Relaxed structures: Ir2CoAl4

One point defect at a time was put into Ir2CoAl4: Al vacancy (11-fold site); Ir-on-Al antisite (13-fold site); Al interstitial. The perfect cell has 28 atoms. Its lattice was held, and the atoms relaxed.

A neutral Al vacancy (11-fold site) in Ir2CoAl4 (R-3m), 28-atom cell, relaxed in r2SCAN:
{"group": "R3m", "cell": {"a": 8.322, "c": 19.976}, "sites": [["Al", "3a", 0, 0, 0.3768], ["Al", "3a", 0, 0, 0.619], ["Al", "3a", 0, 0, 0.8729], ["Al", "9b", 0.1669, 0.3339, 0.4619], ["Al", "9b", 0.1672, 0.3343, 0.9516], ["Al", "9b", 0.1675, 0.3349, 0.2046], ["Al", "9b", 0.169, 0.338, 0.7168], ["Co", "3a", 0, 0, 0.0009], ["Co", "9b", 0.1684, 0.3367, 0.3328], ["Ir", "3a", 0, 0, 0.2519], ["Ir", "3a", 0, 0, 0.7463], ["Ir", "9b", 0.0004, 0.5002, 0.2548], ["Ir", "9b", 0.1691, 0.3382, 0.0788]]}

A neutral Al vacancy (11-fold site) in Ir2CoAl4 (R-3m), 28-atom cell, relaxed in PBEsol:
{"group": "R3m", "cell": {"a": 8.312, "c": 19.954}, "sites": [["Al", "3a", 0, 0, 0.3769], ["Al", "3a", 0, 0, 0.6187], ["Al", "3a", 0, 0, 0.8728], ["Al", "9b", 0.0005, 0.5003, 0.871], ["Al", "9b", 0.1667, 0.3334, 0.4619], ["Al", "9b", 0.1671, 0.3343, 0.9516], ["Al", "9b", 0.1693, 0.3385, 0.7173], ["Co", "3a", 0, 0, 0.0011], ["Co", "9b", 0.1686, 0.3372, 0.3328], ["Ir", "3a", 0, 0, 0.2521], ["Ir", "3a", 0, 0, 0.7462], ["Ir", "9b", 0.0004, 0.5002, 0.2549], ["Ir", "9b", 0.1693, 0.3386, 0.0787]]}

A neutral Al vacancy (11-fold site) in Ir2CoAl4 (R-3m), 28-atom cell, relaxed in r2SCAN+rVV10:
{"group": "R3m", "cell": {"a": 8.306, "c": 19.929}, "sites": [["Al", "3a", 0, 0, 0.3767], ["Al", "3a", 0, 0, 0.6189], ["Al", "3a", 0, 0, 0.8729], ["Al", "9b", 0.1669, 0.3338, 0.4619], ["Al", "9b", 0.1672, 0.3345, 0.9514], ["Al", "9b", 0.1674, 0.3348, 0.2045], ["Al", "9b", 0.169, 0.338, 0.7171], ["Co", "3a", 0, 0, 0.0011], ["Co", "9b", 0.1683, 0.3366, 0.3328], ["Ir", "3a", 0, 0, 0.2514], ["Ir", "3a", 0, 0, 0.7463], ["Ir", "9b", 0.0005, 0.5002, 0.2549], ["Ir", "9b", 0.169, 0.3379, 0.0787]]}

A neutral Ir-on-Al antisite (13-fold site) in Ir2CoAl4 (R-3m), 28-atom cell, relaxed in r2SCAN:
{"group": "R3m", "cell": {"a": 8.322, "c": 19.976}, "sites": [["Al", "3a", 0, 0, 0.1175], ["Al", "3a", 0, 0, 0.3713], ["Al", "3a", 0, 0, 0.6321], ["Al", "9b", 0.0009, 0.5004, 0.6269], ["Al", "9b", 0.0011, 0.5005, 0.8806], ["Al", "9b", 0.0036, 0.5018, 0.1177], ["Al", "9b", 0.0069, 0.5035, 0.372], ["Co", "3a", 0, 0, 0.5034], ["Co", "9b", 0.1673, 0.3346, 0.8321], ["Ir", "3a", 0, 0, 0.2449], ["Ir", "3a", 0, 0, 0.7589], ["Ir", "3a", 0, 0, 0.8899], ["Ir", "9b", 0.001, 0.5005, 0.7526], ["Ir", "9b", 0.0078, 0.5039, 0.2454]]}

A neutral Ir-on-Al antisite (13-fold site) in Ir2CoAl4 (R-3m), 28-atom cell, relaxed in PBEsol:
{"group": "R3m", "cell": {"a": 8.312, "c": 19.954}, "sites": [["Al", "3a", 0, 0, 0.1175], ["Al", "3a", 0, 0, 0.3713], ["Al", "3a", 0, 0, 0.6324], ["Al", "9b", 0.0016, 0.5008, 0.8806], ["Al", "9b", 0.0024, 0.5012, 0.6268], ["Al", "9b", 0.0035, 0.5018, 0.1177], ["Al", "9b", 0.0063, 0.5032, 0.372], ["Co", "3a", 0, 0, 0.5031], ["Co", "9b", 0.1669, 0.3337, 0.8323], ["Ir", "3a", 0, 0, 0.245], ["Ir", "3a", 0, 0, 0.7591], ["Ir", "3a", 0, 0, 0.89], ["Ir", "9b", 0.0011, 0.5006, 0.7526], ["Ir", "9b", 0.0086, 0.5043, 0.2452]]}

A neutral Ir-on-Al antisite (13-fold site) in Ir2CoAl4 (R-3m), 28-atom cell, relaxed in r2SCAN+rVV10:
{"group": "R3m", "cell": {"a": 8.306, "c": 19.929}, "sites": [["Al", "3a", 0, 0, 0.1174], ["Al", "3a", 0, 0, 0.3713], ["Al", "3a", 0, 0, 0.6321], ["Al", "9b", 0.0008, 0.5004, 0.6269], ["Al", "9b", 0.0011, 0.5005, 0.8808], ["Al", "9b", 0.0037, 0.5018, 0.1175], ["Al", "9b", 0.0069, 0.5035, 0.372], ["Co", "3a", 0, 0, 0.5033], ["Co", "9b", 0.1672, 0.3345, 0.8321], ["Ir", "3a", 0, 0, 0.2448], ["Ir", "3a", 0, 0, 0.7591], ["Ir", "3a", 0, 0, 0.8901], ["Ir", "9b", 0.0011, 0.5006, 0.7527], ["Ir", "9b", 0.0078, 0.5039, 0.2453]]}

A neutral Al interstitial in Ir2CoAl4 (R-3m), 28-atom cell, relaxed in r2SCAN:
{"group": "R-3m", "cell": {"a": 8.322, "c": 19.976}, "sites": [["Al", "3a", 0, 0, 0], ["Al", "6c", 0, 0, 0.1279], ["Al", "6c", 0, 0, 0.3744], ["Al", "18h", 0.0046, 0.5023, 0.1199], ["Al", "18h", 0.0178, 0.5089, 0.3731], ["Co", "3b", 0, 0, 0.5], ["Co", "9d", 0, 0.5, 0.5], ["Ir", "6c", 0, 0, 0.2475], ["Ir", "18h", 0.0098, 0.5049, 0.7521]]}

A neutral Al interstitial in Ir2CoAl4 (R-3m), 28-atom cell, relaxed in PBEsol:
{"group": "R-3m", "cell": {"a": 8.312, "c": 19.954}, "sites": [["Al", "3a", 0, 0, 0], ["Al", "6c", 0, 0, 0.128], ["Al", "6c", 0, 0, 0.3745], ["Al", "18h", 0.0048, 0.5024, 0.1199], ["Al", "18h", 0.0182, 0.5091, 0.3731], ["Co", "3b", 0, 0, 0.5], ["Co", "9d", 0, 0.5, 0.5], ["Ir", "6c", 0, 0, 0.2476], ["Ir", "18h", 0.0103, 0.5051, 0.752]]}

A neutral Al interstitial in Ir2CoAl4 (R-3m), 28-atom cell, relaxed in r2SCAN+rVV10:
{"group": "R-3m", "cell": {"a": 8.306, "c": 19.929}, "sites": [["Al", "3a", 0, 0, 0], ["Al", "6c", 0, 0, 0.1278], ["Al", "6c", 0, 0, 0.3744], ["Al", "18h", 0.0046, 0.5023, 0.1198], ["Al", "18h", 0.0178, 0.5089, 0.373], ["Co", "3b", 0, 0, 0.5], ["Co", "9d", 0, 0.5, 0.5], ["Ir", "6c", 0, 0, 0.2475], ["Ir", "18h", 0.0098, 0.5049, 0.7522]]}
